Relaxed structures: Mg2CdZnO4

Hydrostatic pressure was applied to Mg2CdZnO4. The atoms and the lattice relaxed at each pressure.

Mg2CdZnO4 (R-3m), relaxed in r2SCAN (VASP):
{"group": "R-3m", "cell": {"a": 3.068, "c": 30.436}, "sites": [["Cd", "3b", 0, 0, 0.5], ["Mg", "6c", 0, 0, 0.2542], ["O", "6c", 0, 0, 0.1169], ["O", "6c", 0, 0, 0.374], ["Zn", "3a", 0, 0, 0]]}

Mg2CdZnO4 (R-3m), relaxed in N12 (VASP):
{"group": "R-3m", "cell": {"a": 3.046, "c": 30.311}, "sites": [["Cd", "3b", 0, 0, 0.5], ["Mg", "6c", 0, 0, 0.2542], ["O", "6c", 0, 0, 0.1165], ["O", "6c", 0, 0, 0.3741], ["Zn", "3a", 0, 0, 0]]}

Mg2CdZnO4 (R-3m), relaxed in LDA (SIESTA):
{"group": "R-3m", "cell": {"a": 3.042, "c": 29.963}, "sites": [["Cd", "3b", 0, 0, 0.5], ["Mg", "6c", 0, 0, 0.2541], ["O", "6c", 0, 0, 0.1173], ["O", "6c", 0, 0, 0.3735], ["Zn", "3a", 0, 0, 0]]}

Mg2CdZnO4 (R-3m), at 5 GPa, relaxed in r2SCAN (VASP):
{"group": "R-3m", "cell": {"a": 3.039, "c": 30.174}, "sites": [["Cd", "3b", 0, 0, 0.5], ["Mg", "6c", 0, 0, 0.2543], ["O", "6c", 0, 0, 0.1167], ["O", "6c", 0, 0, 0.374], ["Zn", "3a", 0, 0, 0]]}

Mg2CdZnO4 (R-3m), at 5 GPa, relaxed in PBEsol (VASP):
{"group": "R-3m", "cell": {"a": 3.042, "c": 30.106}, "sites": [["Cd", "3b", 0, 0, 0.5], ["Mg", "6c", 0, 0, 0.2542], ["O", "6c", 0, 0, 0.1168], ["O", "6c", 0, 0, 0.3739], ["Zn", "3a", 0, 0, 0]]}

Mg2CdZnO4 (R-3m), at 5 GPa, relaxed in N12 (VASP):
{"group": "R-3m", "cell": {"a": 3.016, "c": 30.046}, "sites": [["Cd", "3b", 0, 0, 0.5], ["Mg", "6c", 0, 0, 0.2543], ["O", "6c", 0, 0, 0.1163], ["O", "6c", 0, 0, 0.3741], ["Zn", "3a", 0, 0, 0]]}

Mg2CdZnO4 (R-3m), at 5 GPa, relaxed in LDA (SIESTA):
{"group": "R-3m", "cell": {"a": 3.015, "c": 29.718}, "sites": [["Cd", "3b", 0, 0, 0.5], ["Mg", "6c", 0, 0, 0.2542], ["O", "6c", 0, 0, 0.1171], ["O", "6c", 0, 0, 0.3736], ["Zn", "3a", 0, 0, 0]]}

Mg2CdZnO4 (R-3m), at 10 GPa, relaxed in r2SCAN (VASP):
{"group": "R-3m", "cell": {"a": 3.012, "c": 29.942}, "sites": [["Cd", "3b", 0, 0, 0.5], ["Mg", "6c", 0, 0, 0.2543], ["O", "6c", 0, 0, 0.1165], ["O", "6c", 0, 0, 0.374], ["Zn", "3a", 0, 0, 0]]}

Mg2CdZnO4 (R-3m), at 10 GPa, relaxed in PBEsol (VASP):
{"group": "R-3m", "cell": {"a": 3.015, "c": 29.865}, "sites": [["Cd", "3b", 0, 0, 0.5], ["Mg", "6c", 0, 0, 0.2543], ["O", "6c", 0, 0, 0.1166], ["O", "6c", 0, 0, 0.3739], ["Zn", "3a", 0, 0, 0]]}

Mg2CdZnO4 (R-3m), at 10 GPa, relaxed in N12 (VASP):
{"group": "R-3m", "cell": {"a": 2.989, "c": 29.812}, "sites": [["Cd", "3b", 0, 0, 0.5], ["Mg", "6c", 0, 0, 0.2543], ["O", "6c", 0, 0, 0.1162], ["O", "6c", 0, 0, 0.3742], ["Zn", "3a", 0, 0, 0]]}

Mg2CdZnO4 (R-3m), at 10 GPa, relaxed in LDA (SIESTA):
{"group": "R-3m", "cell": {"a": 2.99, "c": 29.503}, "sites": [["Cd", "3b", 0, 0, 0.5], ["Mg", "6c", 0, 0, 0.2543], ["O", "6c", 0, 0, 0.1169], ["O", "6c", 0, 0, 0.3736], ["Zn", "3a", 0, 0, 0]]}

Mg2CdZnO4 (R-3m), at 15 GPa, relaxed in r2SCAN (VASP):
{"group": "R-3m", "cell": {"a": 2.989, "c": 29.733}, "sites": [["Cd", "3b", 0, 0, 0.5], ["Mg", "6c", 0, 0, 0.2544], ["O", "6c", 0, 0, 0.1164], ["O", "6c", 0, 0, 0.374], ["Zn", "3a", 0, 0, 0]]}

Mg2CdZnO4 (R-3m), at 15 GPa, relaxed in PBEsol (VASP):
{"group": "R-3m", "cell": {"a": 2.99, "c": 29.649}, "sites": [["Cd", "3b", 0, 0, 0.5], ["Mg", "6c", 0, 0, 0.2543], ["O", "6c", 0, 0, 0.1165], ["O", "6c", 0, 0, 0.3739], ["Zn", "3a", 0, 0, 0]]}

Mg2CdZnO4 (R-3m), at 15 GPa, relaxed in N12 (VASP):
{"group": "R-3m", "cell": {"a": 2.966, "c": 29.603}, "sites": [["Cd", "3b", 0, 0, 0.5], ["Mg", "6c", 0, 0, 0.2543], ["O", "6c", 0, 0, 0.1161], ["O", "6c", 0, 0, 0.3742], ["Zn", "3a", 0, 0, 0]]}

Mg2CdZnO4 (R-3m), at 15 GPa, relaxed in LDA (SIESTA):
{"group": "R-3m", "cell": {"a": 2.968, "c": 29.306}, "sites": [["Cd", "3b", 0, 0, 0.5], ["Mg", "6c", 0, 0, 0.2543], ["O", "6c", 0, 0, 0.1168], ["O", "6c", 0, 0, 0.3737], ["Zn", "3a", 0, 0, 0]]}
